Computed properties of In6N2P2SbAs (P3m1)

This crystal was modelled from In3NPAs (P3m1; itself made from InP by substitution) by making a 1 + 1 superlattice of As and Sb (0001) planes (on the ordered crystal's own axes).

Method
The geometry is from PBE (Quantum ESPRESSO, 50 Ry cutoff) under symmetry constraints. Values from the machine-learned potential PET-OMat-S follow a separate relaxation.

Computing times, on virtual CPUs of a shared server
Method | k-points | One run
PBE (Quantum ESPRESSO) | 8×8×2 | 2.3 min on 8 CPUs
r2SCAN (VASP) | 8×8×2 | not given
PET-OMat-S | n/a | under 1 s on 1 CPU
One run is the wall time to compute the 12-atom cell from scratch, at fixed geometry with those k-points, plus any analysis of its bands, orbitals and charges, which differs between methods.

The formation energy's elemental references include orthorhombic P.

Properties
Method | Formation energy (eV/atom) | Volume per atom (Å³) | Bulk modulus (GPa)
PBE | 0.096 | 24.63 | n/a
PET-OMat-S | 0.077 | 24.64 | 58

It has no band gap in PBE.

Stability
At 0 K, PET-OMat-S finds no imaginary vibration in a supercell of 48 atoms. In PBE it is unstable against its elements.

Structure
The crystal is trigonal (P3m1). Its primitive cell in POSCAR format:
In6N2P2SbAs
1.0
4.0754 0 0
-2.0377 3.5294 0
0 0 20.544
N P Sb As In
2 2 1 1 6
Direct
0.3333 0.6667 0.1981
0.3333 0.6667 0.711
0.6667 0.3333 0.0455
0.6667 0.3333 0.5586
0 0 0.3744
0 0 0.8709
0 0 0
0 0 0.5142
0.3333 0.6667 0.3026
0.3333 0.6667 0.8173
0.6667 0.3333 0.1712
0.6667 0.3333 0.6861